Crystal record: Hf2Zr2CN3 (R3m)

The starting structure is that of Zr4CN3 (R-3m), with half of the Zr replaced by Hf in one ordered arrangement.

The geometry is from PBEsol (VASP, 520 eV cutoff) under symmetry constraints. Values from the machine-learned potential PET-OMat-S follow a separate relaxation.

Computing times, on virtual CPUs of a shared server
Method | k-points | One run
PBEsol (VASP) | 14×14×14 | 2.3 min on 6 CPUs
r2SCAN+rVV10 (VASP) | 14×14×14 | 3.9 min on 12 CPUs
PET-OMat-S | n/a | under 1 s on 1 CPU
One run is the wall time to compute the 8-atom cell from scratch, at fixed geometry with those k-points, plus any analysis of its bands, orbitals and charges, which differs between methods.

The density of states is a broadened average over interpolated bands, and can be 20% or more from the value at the Fermi level itself. The formation energy's elemental references include diamond-cubic C. The k-mesh alone can make changes of about 3% in the density of states, so its trend here is hardly resolved.

{"space_group": "R3m (No. 160, hexagonal axes)", "abc_angstrom": [3.219, 3.219, 31.576], "angles": [90, 90, 120], "sites": [["C", "3a", 0, 0, 0.9985], ["N", "3a", 0, 0, 0.7511], ["N", "3a", 0, 0, 0.502], ["N", "3a", 0, 0, 0.2485], ["Zr", "3a", 0, 0, 0.1259], ["Zr", "3a", 0, 0, 0.3745], ["Hf", "3a", 0, 0, 0.8744], ["Hf", "3a", 0, 0, 0.6251]]}

At 0 K, PET-OMat-S finds no imaginary vibration in a supercell of 32 atoms.

Property | Method and value
Formation energy (eV/atom) | PBEsol gives −1.754, PET-OMat-S gives −1.632
Volume per atom (Å³) | PBEsol gives 11.81, PET-OMat-S gives 12.14
Bulk modulus (GPa) | PET-OMat-S gives 236
Density of states at E_F (states/eV per atom) | PBEsol gives 0.28

It has no band gap in PBEsol, and the states at the Fermi level are mainly Zr d and Hf d.